Relaxed structures: Al5P3Sb2

In Al5P3Sb2, every Sb atom was replaced by As or Bi. Each began in the structure of Al5P3Sb2, and the atoms and the lattice relaxed within its symmetry.

Al5P3Sb2 (R3m), relaxed in BEEF-vdW (VASP):
{"group": "R3m", "cell": {"a": 4.093, "c": 50.478}, "sites": [["Al", "3a", 0, 0, 0.1973], ["Al", "3a", 0, 0, 0.4076], ["Al", "3a", 0, 0, 0.592], ["Al", "3a", 0, 0, 0.8024], ["Al", "3a", 0, 0, 0.9997], ["P", "3a", 0, 0, 0.15], ["P", "3a", 0, 0, 0.5447], ["P", "3a", 0, 0, 0.7551], ["Sb", "3a", 0, 0, 0.3544], ["Sb", "3a", 0, 0, 0.9468]]}

Al5P3Sb2 (R3m), relaxed in r2SCAN+D4 (our DFT code):
{"group": "R3m", "cell": {"a": 4.05, "c": 49.892}, "sites": [["Al", "3a", 0, 0, 0.0002], ["Al", "3a", 0, 0, 0.1977], ["Al", "3a", 0, 0, 0.4077], ["Al", "3a", 0, 0, 0.5927], ["Al", "3a", 0, 0, 0.8026], ["P", "3a", 0, 0, 0.2452], ["P", "3a", 0, 0, 0.4551], ["P", "3a", 0, 0, 0.8501], ["Sb", "3a", 0, 0, 0.0531], ["Sb", "3a", 0, 0, 0.6457]]}

Al5P3Sb2 (R3m), relaxed in r2SCAN50 (VASP):
{"group": "R3m", "cell": {"a": 4.022, "c": 49.667}, "sites": [["Al", "3a", 0, 0, 0.0003], ["Al", "3a", 0, 0, 0.1977], ["Al", "3a", 0, 0, 0.4076], ["Al", "3a", 0, 0, 0.5928], ["Al", "3a", 0, 0, 0.8025], ["P", "3a", 0, 0, 0.2452], ["P", "3a", 0, 0, 0.455], ["P", "3a", 0, 0, 0.85], ["Sb", "3a", 0, 0, 0.053], ["Sb", "3a", 0, 0, 0.6458]]}

Al5P3Sb2 (R3m), relaxed in LDA (CP2K):
{"group": "R3m", "cell": {"a": 4.022, "c": 49.5}, "sites": [["Al", "3a", 0, 0, 0.0002], ["Al", "3a", 0, 0, 0.1976], ["Al", "3a", 0, 0, 0.4076], ["Al", "3a", 0, 0, 0.5927], ["Al", "3a", 0, 0, 0.8025], ["P", "3a", 0, 0, 0.2453], ["P", "3a", 0, 0, 0.455], ["P", "3a", 0, 0, 0.8501], ["Sb", "3a", 0, 0, 0.0531], ["Sb", "3a", 0, 0, 0.6458]]}

Al5P3As2 (R3m), relaxed in BEEF-vdW (VASP):
{"group": "R3m", "cell": {"a": 3.958, "c": 48.507}, "sites": [["Al", "3a", 0, 0, 0], ["Al", "3a", 0, 0, 0.1992], ["Al", "3a", 0, 0, 0.4026], ["Al", "3a", 0, 0, 0.5974], ["Al", "3a", 0, 0, 0.8008], ["As", "3a", 0, 0, 0.0511], ["As", "3a", 0, 0, 0.6486], ["P", "3a", 0, 0, 0.2484], ["P", "3a", 0, 0, 0.4517], ["P", "3a", 0, 0, 0.85]]}

Al5P3As2 (R3m), relaxed in r2SCAN+D4 (our DFT code):
{"group": "R3m", "cell": {"a": 3.917, "c": 47.988}, "sites": [["Al", "3a", 0, 0, 0], ["Al", "3a", 0, 0, 0.1993], ["Al", "3a", 0, 0, 0.4022], ["Al", "3a", 0, 0, 0.5978], ["Al", "3a", 0, 0, 0.8007], ["As", "3a", 0, 0, 0.0509], ["As", "3a", 0, 0, 0.6488], ["P", "3a", 0, 0, 0.2486], ["P", "3a", 0, 0, 0.4515], ["P", "3a", 0, 0, 0.8501]]}

Al5P3As2 (R3m), relaxed in HSE06 (our DFT code):
{"group": "R3m", "cell": {"a": 3.929, "c": 48.139}, "sites": [["Al", "3a", 0, 0, 0.1992], ["Al", "3a", 0, 0, 0.4023], ["Al", "3a", 0, 0, 0.5977], ["Al", "3a", 0, 0, 0.8007], ["Al", "3a", 0, 0, 0], ["As", "3a", 0, 0, 0.3512], ["As", "3a", 0, 0, 0.949], ["P", "3a", 0, 0, 0.1499], ["P", "3a", 0, 0, 0.5484], ["P", "3a", 0, 0, 0.7514]]}

Al5P3As2 (R3m), relaxed in r2SCAN50 (VASP):
{"group": "R3m", "cell": {"a": 3.89, "c": 47.777}, "sites": [["Al", "3a", 0, 0, 0.1993], ["Al", "3a", 0, 0, 0.402], ["Al", "3a", 0, 0, 0.5979], ["Al", "3a", 0, 0, 0.8006], ["Al", "3a", 0, 0, 0.9999], ["As", "3a", 0, 0, 0.3511], ["As", "3a", 0, 0, 0.9491], ["P", "3a", 0, 0, 0.15], ["P", "3a", 0, 0, 0.5487], ["P", "3a", 0, 0, 0.7513]]}

Al5P3As2 (R3m), relaxed in LDA (CP2K):
{"group": "R3m", "cell": {"a": 3.895, "c": 47.726}, "sites": [["Al", "3a", 0, 0, 0.1992], ["Al", "3a", 0, 0, 0.4022], ["Al", "3a", 0, 0, 0.5977], ["Al", "3a", 0, 0, 0.8007], ["Al", "3a", 0, 0, 0], ["As", "3a", 0, 0, 0.3512], ["As", "3a", 0, 0, 0.949], ["P", "3a", 0, 0, 0.1499], ["P", "3a", 0, 0, 0.5485], ["P", "3a", 0, 0, 0.7514]]}

Al5P3Bi2 (R3m), relaxed in PBEsol (our DFT code):
{"group": "R3m", "cell": {"a": 4.085, "c": 50.727}, "sites": [["Al", "3a", 0, 0, 0.0004], ["Al", "3a", 0, 0, 0.1968], ["Al", "3a", 0, 0, 0.4104], ["Al", "3a", 0, 0, 0.59], ["Al", "3a", 0, 0, 0.8036], ["Bi", "3a", 0, 0, 0.0537], ["Bi", "3a", 0, 0, 0.644], ["P", "3a", 0, 0, 0.2438], ["P", "3a", 0, 0, 0.4569], ["P", "3a", 0, 0, 0.8503]]}

Al5P3Bi2 (R3m), relaxed in BEEF-vdW (VASP):
{"group": "R3m", "cell": {"a": 4.137, "c": 51.363}, "sites": [["Al", "3a", 0, 0, 0.1964], ["Al", "3a", 0, 0, 0.4099], ["Al", "3a", 0, 0, 0.5896], ["Al", "3a", 0, 0, 0.803], ["Al", "3a", 0, 0, 0.9996], ["Bi", "3a", 0, 0, 0.3558], ["Bi", "3a", 0, 0, 0.9461], ["P", "3a", 0, 0, 0.1499], ["P", "3a", 0, 0, 0.5433], ["P", "3a", 0, 0, 0.7564]]}

Al5P3Bi2 (R3m), relaxed in r2SCAN+D4 (our DFT code):
{"group": "R3m", "cell": {"a": 4.087, "c": 50.619}, "sites": [["Al", "3a", 0, 0, 0.0004], ["Al", "3a", 0, 0, 0.1971], ["Al", "3a", 0, 0, 0.4098], ["Al", "3a", 0, 0, 0.5906], ["Al", "3a", 0, 0, 0.8034], ["Bi", "3a", 0, 0, 0.0537], ["Bi", "3a", 0, 0, 0.6444], ["P", "3a", 0, 0, 0.244], ["P", "3a", 0, 0, 0.4564], ["P", "3a", 0, 0, 0.8502]]}

Al5P3Bi2 (R3m), relaxed in HSE06 (our DFT code):
{"group": "R3m", "cell": {"a": 4.101, "c": 50.68}, "sites": [["Al", "3a", 0, 0, 0.0004], ["Al", "3a", 0, 0, 0.1972], ["Al", "3a", 0, 0, 0.4095], ["Al", "3a", 0, 0, 0.591], ["Al", "3a", 0, 0, 0.8032], ["Bi", "3a", 0, 0, 0.0537], ["Bi", "3a", 0, 0, 0.6447], ["P", "3a", 0, 0, 0.2441], ["P", "3a", 0, 0, 0.4562], ["P", "3a", 0, 0, 0.8501]]}

Al5P3Bi2 (R3m), relaxed in LDA (CP2K):
{"group": "R3m", "cell": {"a": 4.058, "c": 50.137}, "sites": [["Al", "3a", 0, 0, 0.0003], ["Al", "3a", 0, 0, 0.197], ["Al", "3a", 0, 0, 0.4096], ["Al", "3a", 0, 0, 0.5907], ["Al", "3a", 0, 0, 0.8033], ["Bi", "3a", 0, 0, 0.0537], ["Bi", "3a", 0, 0, 0.6446], ["P", "3a", 0, 0, 0.2441], ["P", "3a", 0, 0, 0.4564], ["P", "3a", 0, 0, 0.8503]]}

Al5P3Bi2 (R3m), held on the lattice of Al5P3Sb2, relaxed in r2SCAN (our DFT code):
{"group": "R3m", "cell": {"a": 4.065, "c": 50.047}, "sites": [["Al", "3a", 0, 0, 0.0003], ["Al", "3a", 0, 0, 0.197], ["Al", "3a", 0, 0, 0.4099], ["Al", "3a", 0, 0, 0.5905], ["Al", "3a", 0, 0, 0.8033], ["Bi", "3a", 0, 0, 0.0536], ["Bi", "3a", 0, 0, 0.6443], ["P", "3a", 0, 0, 0.2441], ["P", "3a", 0, 0, 0.4566], ["P", "3a", 0, 0, 0.8503]]}

Al5P3Bi2 (R3m), held on the lattice of Al5P3Sb2, relaxed in PBEsol (our DFT code):
{"group": "R3m", "cell": {"a": 4.053, "c": 49.925}, "sites": [["Al", "3a", 0, 0, 0.1964], ["Al", "3a", 0, 0, 0.4104], ["Al", "3a", 0, 0, 0.5894], ["Al", "3a", 0, 0, 0.8033], ["Al", "3a", 0, 0, 0.9996], ["Bi", "3a", 0, 0, 0.3563], ["Bi", "3a", 0, 0, 0.9464], ["P", "3a", 0, 0, 0.1494], ["P", "3a", 0, 0, 0.5427], ["P", "3a", 0, 0, 0.7561]]}

Al5P3Bi2 (R3m), held on the lattice of Al5P3Sb2, relaxed in BEEF-vdW (VASP):
{"group": "R3m", "cell": {"a": 4.094, "c": 50.467}, "sites": [["Al", "3a", 0, 0, 0.0004], ["Al", "3a", 0, 0, 0.1968], ["Al", "3a", 0, 0, 0.4105], ["Al", "3a", 0, 0, 0.5898], ["Al", "3a", 0, 0, 0.8036], ["Bi", "3a", 0, 0, 0.0538], ["Bi", "3a", 0, 0, 0.644], ["P", "3a", 0, 0, 0.2437], ["P", "3a", 0, 0, 0.457], ["P", "3a", 0, 0, 0.8503]]}

Al5P3Bi2 (R3m), held on the lattice of Al5P3Sb2, relaxed in r2SCAN+D4 (our DFT code):
{"group": "R3m", "cell": {"a": 4.051, "c": 49.879}, "sites": [["Al", "3a", 0, 0, 0.0004], ["Al", "3a", 0, 0, 0.1969], ["Al", "3a", 0, 0, 0.4099], ["Al", "3a", 0, 0, 0.5904], ["Al", "3a", 0, 0, 0.8034], ["Bi", "3a", 0, 0, 0.0536], ["Bi", "3a", 0, 0, 0.6442], ["P", "3a", 0, 0, 0.2441], ["P", "3a", 0, 0, 0.4567], ["P", "3a", 0, 0, 0.8504]]}

Al5P3Bi2 (R3m), held on the lattice of Al5P3Sb2, relaxed in HSE06 (our DFT code):
{"group": "R3m", "cell": {"a": 4.06, "c": 49.992}, "sites": [["Al", "3a", 0, 0, 0.0003], ["Al", "3a", 0, 0, 0.1971], ["Al", "3a", 0, 0, 0.4096], ["Al", "3a", 0, 0, 0.5908], ["Al", "3a", 0, 0, 0.8032], ["Bi", "3a", 0, 0, 0.0536], ["Bi", "3a", 0, 0, 0.6445], ["P", "3a", 0, 0, 0.2442], ["P", "3a", 0, 0, 0.4565], ["P", "3a", 0, 0, 0.8503]]}

Al5P3Bi2 (R3m), held on the lattice of Al5P3Sb2, relaxed in LDA (CP2K):
{"group": "R3m", "cell": {"a": 4.023, "c": 49.487}, "sites": [["Al", "3a", 0, 0, 0.1967], ["Al", "3a", 0, 0, 0.4096], ["Al", "3a", 0, 0, 0.5902], ["Al", "3a", 0, 0, 0.8031], ["Al", "3a", 0, 0, 0.9997], ["Bi", "3a", 0, 0, 0.3556], ["Bi", "3a", 0, 0, 0.9464], ["P", "3a", 0, 0, 0.1496], ["P", "3a", 0, 0, 0.5434], ["P", "3a", 0, 0, 0.7558]]}
